Relaxed structures: UB2O6

Sheets with different numbers of (001) layers were taken from layered UB2O6, stacked as in the bulk. Each sheet stands free in vacuum, and its atoms and in-plane lattice relaxed.

UB2O6 (C2/c), relaxed in r2SCAN+D3(BJ):
{"group": "C2/c", "cell": {"a": 12.537, "b": 4.177, "c": 10.29, "beta": 122.46}, "sites": [["B", "8f", 0.1997, 0.3645, 0.2509], ["O", "8f", 0.09, 0.2333, 0.954], ["O", "8f", 0.1043, 0.2556, 0.2597], ["O", "8f", 0.2006, 0.3061, 0.7352], ["U", "4e", 0, 0.2281, 0.75]]}

UB2O6 (C2/c), relaxed in rVV10:
{"group": "C2/c", "cell": {"a": 12.646, "b": 4.22, "c": 10.314, "beta": 122.54}, "sites": [["B", "8f", 0.1999, 0.3643, 0.2509], ["O", "8f", 0.0909, 0.2318, 0.9576], ["O", "8f", 0.1048, 0.2565, 0.2608], ["O", "8f", 0.2004, 0.3066, 0.7346], ["U", "4e", 0, 0.2252, 0.75]]}

UB2O6 (C2/c), relaxed in PBEsol+U+D4:
{"group": "C2/c", "cell": {"a": 12.491, "b": 4.191, "c": 10.301, "beta": 122.23}, "sites": [["B", "8f", 0.1986, 0.3412, 0.2487], ["O", "8f", 0.0902, 0.2571, 0.9528], ["O", "8f", 0.1019, 0.2317, 0.2554], ["O", "8f", 0.2013, 0.3278, 0.7388], ["U", "4e", 0, 0.2548, 0.75]]}

UB2O6 (C2/c), relaxed in r2SCAN+D4:
{"group": "C2/c", "cell": {"a": 12.532, "b": 4.177, "c": 10.313, "beta": 122.49}, "sites": [["B", "8f", 0.1996, 0.3638, 0.2506], ["O", "8f", 0.0905, 0.2344, 0.9536], ["O", "8f", 0.1039, 0.2547, 0.2588], ["O", "8f", 0.2006, 0.3067, 0.7352], ["U", "4e", 0, 0.2293, 0.75]]}

A sheet of UB2O6 (C2/c), 1 layer, relaxed in r2SCAN+D3(BJ):
9
Lattice="6.6633 0.0025 0 -1.3332 3.9962 0 0 0 16.6096" pbc="T T F"
O 5.043 0.486 6.548
U 5.05 0.467 8.305
B 2.12 1.305 8.305
O 0.776 1.616 8.305
O 3.152 2.129 8.305
B 0.226 2.893 8.305
O 5.569 2.935 8.305
O 1.114 3.949 8.305
O 5.043 0.486 10.062

A sheet of UB2O6 (C2/c), 1 layer, relaxed in rVV10:
9
Lattice="6.7257 0.0002 0 -1.3471 4.0378 0 0 0 16.6096" pbc="T T F"
O 5.091 0.486 6.516
U 5.099 0.462 8.305
B 2.137 1.321 8.305
O 0.782 1.638 8.305
O 3.179 2.148 8.305
B 0.227 2.927 8.305
O 5.623 2.963 8.305
O 1.12 3.995 8.305
O 5.091 0.486 10.093

A sheet of UB2O6 (C2/c), 1 layer, relaxed in PBEsol+U+D4:
9
Lattice="6.6403 -0.0088 0 -1.3354 4.0028 0 0 0 16.6096" pbc="T T F"
O 5.025 0.479 6.548
U 5.028 0.47 8.305
B 2.112 1.302 8.305
O 0.762 1.608 8.305
O 3.144 2.128 8.305
B 0.219 2.895 8.305
O 5.538 2.927 8.305
O 1.115 3.95 8.305
O 5.025 0.479 10.061

A sheet of UB2O6 (C2/c), 1 layer, relaxed in r2SCAN+D4:
9
Lattice="6.6591 0.0018 0 -1.3328 3.9949 0 0 0 16.6096" pbc="T T F"
O 5.039 0.487 6.548
U 5.046 0.468 8.305
B 2.119 1.303 8.305
O 0.775 1.614 8.305
O 3.15 2.128 8.305
B 0.226 2.892 8.305
O 5.565 2.934 8.305
O 1.114 3.947 8.305
O 5.039 0.487 10.062

A sheet of UB2O6 (C2/c), 2 layers, relaxed in r2SCAN+D3(BJ):
18
Lattice="6.6308 -0.0021 0 -1.3294 3.9843 0 0 0 20.9571" pbc="T T F"
O 5.01 0.774 6.557
O 0.757 1.899 8.185
O 2.437 0.243 8.251
U 5.014 0.755 8.313
B 2.098 1.59 8.284
O 3.133 2.417 8.312
B 0.221 3.175 8.269
O 5.531 3.216 8.349
O 5.007 0.776 10.087
O 1.702 1.462 10.871
U 1.694 1.483 12.644
O -0.152 3.006 12.608
O 2.246 3.805 12.645
B 4.611 0.648 12.673
O 4.271 1.995 12.707
B 5.158 3.047 12.688
O 5.951 0.339 12.772
O 1.698 1.463 14.4

A sheet of UB2O6 (C2/c), 2 layers, relaxed in rVV10:
18
Lattice="6.6911 -0.0049 0 -1.3432 4.0253 0 0 0 20.9571" pbc="T T F"
O 5.062 0.77 6.523
O 2.46 0.243 8.244
O 0.765 1.918 8.171
U 5.065 0.746 8.31
B 2.116 1.603 8.281
O 3.162 2.433 8.308
B 0.225 3.205 8.263
O 5.585 3.24 8.351
O 5.054 0.771 10.117
O 1.714 1.487 10.84
U 1.703 1.511 12.647
O -0.16 3.043 12.606
O 2.263 3.85 12.649
B 4.652 0.655 12.676
O 4.308 2.014 12.713
B 5.2 3.078 12.694
O 6.003 0.34 12.786
O 1.707 1.487 14.435

A sheet of UB2O6 (C2/c), 2 layers, relaxed in PBEsol+U+D4:
18
Lattice="6.6104 -0.0133 0 -1.3321 3.9915 0 0 0 20.9571" pbc="T T F"
O 4.978 0.775 6.557
O 0.73 1.9 8.209
O 2.428 0.245 8.263
U 4.981 0.768 8.313
B 2.078 1.596 8.3
O 3.113 2.425 8.32
B 0.2 3.185 8.278
O 5.488 3.216 8.343
O 4.981 0.78 10.082
O 1.703 1.449 10.875
U 1.703 1.462 12.644
O -0.136 3.004 12.614
O 2.239 3.796 12.637
O 5.954 0.33 12.748
B 4.606 0.633 12.657
O 4.256 1.984 12.694
B 5.152 3.035 12.679
O 1.706 1.454 14.4

A sheet of UB2O6 (C2/c), 2 layers, relaxed in r2SCAN+D4:
18
Lattice="6.6267 -0.0029 0 -1.3291 3.9829 0 0 0 20.9571" pbc="T T F"
O 5.008 0.781 6.559
O 0.757 1.903 8.187
O 2.438 0.248 8.251
U 5.011 0.762 8.315
B 2.098 1.594 8.286
O 3.131 2.422 8.316
B 0.221 3.179 8.271
O 5.527 3.22 8.352
O 5.004 0.782 10.088
O 1.7 1.454 10.869
U 1.693 1.474 12.642
O -0.153 2.999 12.605
O 2.244 3.797 12.641
B 4.606 0.642 12.671
O 4.266 1.988 12.706
B 5.154 3.04 12.686
O 5.947 0.333 12.77
O 1.696 1.455 14.398
